Crystal record: BaPbAlBiO6 (F-43m)

This crystal was modelled from Ba2AlBiO6 (Fm-3m) by replacing 50% of the Ba by Pb in an ordered pattern.

The geometry is from HSE06 (VASP, 520 eV cutoff) under symmetry constraints. Values from r2SCAN (VASP) follow a separate relaxation.

Computing times, on virtual CPUs of a shared Intel Xeon server
Method | k-points | One run
HSE06 (VASP) | 3×3×3 | not given
r2SCAN (VASP) | 6×6×6 | not given
SCAN (GPAW) | 6×6×6 | 5.5 min on 2 CPUs
M06-SX (VASP) | 3×3×3 | not given
One run is the wall time to compute the 10-atom cell from scratch, at fixed geometry with those k-points, plus any analysis of its bands, orbitals and charges, which differs between methods. Semilocal runs correct the energies, forces and stresses of HSE06 (VASP) for a coarse k-mesh, and a single run's time leaves them out.

A machine-learned potential finds that this structure, once disturbed, distorts and gains at least 8 meV per atom. Spin-orbit coupling is left out of the properties listed below, though the crystal holds Bi and Pb. The HSE06 k-mesh is coarse, which can put its gap about 0.05 eV off.

The crystal is cubic (F-43m). Its primitive cell in JSON:
{"lattice_angstrom": [[0.0, 4.0192, 4.0192], [4.0192, 0.0, 4.0192], [4.0192, 4.0192, 0.0]], "species": ["O", "O", "O", "O", "O", "O", "Al", "Pb", "Ba", "Bi"], "fractional": [[0.741, 0.259, 0.259], [0.259, 0.741, 0.741], [0.259, 0.741, 0.259], [0.741, 0.259, 0.741], [0.259, 0.259, 0.741], [0.741, 0.741, 0.259], [0.5, 0.5, 0.5], [0.25, 0.25, 0.25], [0.75, 0.75, 0.75], [0.0, 0.0, 0.0]]}

At 0 K, PBEsol in the program VASP finds it unstable, with imaginary vibration at the zone centre (down to 107i cm⁻¹).

Property | Method and value
Band gap (eV) | HSE06 gives 1.59, r2SCAN gives 0.40
Formation energy (eV/atom) | HSE06 gives −1.838, r2SCAN gives −2.044
Volume per atom (Å³) | HSE06 gives 12.99, r2SCAN gives 13.12
Harmonic-mean electron mass (m_e) | r2SCAN gives 0.180

In HSE06 the conduction edge is mainly Bi s and O p. The hybrid M06-SX in the program VASP disagrees on the band gap, giving 2.20 eV. Local-orbital BLYP+D3(BJ) in the program SIESTA disagrees on the band gap, giving 0.00 eV.